Relaxed structures: Nb4N3

Biaxial strain was applied to Nb4N3 in the (001) plane. Positive strain is tensile. The atoms and the rest of the lattice relaxed, so that the only stress is the imposed one.

Nb4N3 (I4/mmm), +1% biaxial strain in the (001) plane, relaxed in PBEsol (GPAW):
{"group": "I4/mmm", "cell": {"a": 4.396, "c": 8.533}, "sites": [["N", "2a", 0, 0, 0], ["N", "4d", 0, 0.5, 0.25], ["Nb", "4c", 0, 0.5, 0], ["Nb", "4e", 0, 0, 0.2531]]}

Nb4N3 (I4/mmm), +2% biaxial strain in the (001) plane, relaxed in PBEsol (GPAW):
{"group": "I4/mmm", "cell": {"a": 4.439, "c": 8.495}, "sites": [["N", "2a", 0, 0, 0], ["N", "4d", 0, 0.5, 0.25], ["Nb", "4c", 0, 0.5, 0], ["Nb", "4e", 0, 0, 0.2537]]}

Nb4N3 (I4/mmm), +3% biaxial strain in the (001) plane, relaxed in PBEsol (GPAW):
{"group": "I4/mmm", "cell": {"a": 4.483, "c": 8.46}, "sites": [["N", "2a", 0, 0, 0], ["N", "4d", 0, 0.5, 0.25], ["Nb", "4c", 0, 0.5, 0], ["Nb", "4e", 0, 0, 0.2542]]}

Nb4N3 (I4/mmm), +3% biaxial strain in the (001) plane, other dimensions held, relaxed in PBEsol (GPAW):
{"group": "I4/mmm", "cell": {"a": 4.483, "c": 8.57}, "sites": [["N", "2a", 0, 0, 0], ["N", "4d", 0, 0.5, 0.25], ["Nb", "4c", 0, 0.5, 0], ["Nb", "4e", 0, 0, 0.2523]]}
